Computed properties of Ta2NbAu (P4/mmm)

Ta2NbAu was modelled from Zr2NbAu (P4/mmm) by replacing Zr by Ta.

r2SCAN: meta-GGA DFT (our DFT code), gave the structure
HSE06: hybrid DFT (our DFT code), relaxed for itself
PBEsol: plane-wave DFT (our DFT code), relaxed for itself
RPA@r2SCAN: random-phase approximation (VASP), at the r2SCAN geometry

Computing times, on virtual CPUs of a shared AMD EPYC server
Method | k-points | One run
r2SCAN (our DFT code) | 11×11×6 | 30 s on 1 CPU
r2SCAN (VASP) | 11×11×6 | not given
PBEsol (our DFT code) | 11×11×6 | 17 s on 1 CPU
r2SCAN+SOC (our DFT code) | 11×11×6 | 62 s on 1 CPU
TM (VASP) | 11×11×6 | not given
HSE06 (our DFT code) | 9×9×5 | 55 s on 2 CPUs
RPA@r2SCAN (VASP) | n/a | not given
PBEsol+DMFT (w2dynamics) | 16×16×8 | not given
One run is the wall time to compute the 4-atom cell from scratch, at fixed geometry with those k-points, plus any analysis of its bands, orbitals and charges, which differs between methods. The RPA's time for a cell covers about twenty starts of its program, on the primitive cell and several k-meshes, which count as one run. DMFT's k-points and times are for primitive cells, which can have fewer atoms, and one run covers its bands and all the iterations of its loop.

The RPA's numerical error is about 5 meV per atom in a crystal with a clear gap and 15 in one without, or at times three times that, so it doesn't resolve smaller differences. The Fermi velocity is from interpolated bands, which at times puts it 10 to 20% too low. HSE06 tends to make a metal's bands too wide and its moments too large, so a GGA is often nearer to measurement. The density of states is a broadened average over interpolated bands, and can be 20% or more from the value at the Fermi level itself.

Tetragonal, P4/mmm (No. 123), with a = 3.372 Å, c = 6.243 Å
Ta 2g (0, 0, 0.239)
Nb 1c (1/2, 1/2, 0)
Au 1d (1/2, 1/2, 1/2)

At 0 K, r2SCAN finds no imaginary vibration at the zone centre.

Property | Method and value
Formation energy (eV/atom) | r2SCAN gives −0.057, HSE06 gives −0.070, PBEsol gives −0.072, RPA@r2SCAN gives −0.032
Volume per atom (Å³) | r2SCAN gives 17.75, HSE06 gives 17.72, PBEsol gives 17.40
Bulk modulus (GPa) | HSE06 gives 202, PBEsol gives 205
Density of states at E_F (states/eV per atom) | r2SCAN gives 0.84, HSE06 gives 0.69, PBEsol gives 0.88
Shear modulus (GPa) | HSE06 gives 62, PBEsol gives 63
Debye temperature from elasticity (K) | HSE06 gives 259, PBEsol gives 259
Highest phonon at Γ (cm⁻¹) | r2SCAN gives 232, HSE06 gives 235, PBEsol gives 231
Mean Fermi velocity (10⁵ m/s) | r2SCAN gives 4.0, HSE06 gives 4.5, PBEsol gives 3.9

It has no band gap in r2SCAN. It has none in HSE06 either. Dynamical mean-field theory (PBEsol+DMFT in w2dynamics; U = 3 eV and J = 0.48 eV on Nb d) describes the paramagnet at 600 K. Such results depend on U and J. The paramagnet is a Fermi liquid. It has a mass enhancement of 1.0 and no large unscreened d moment.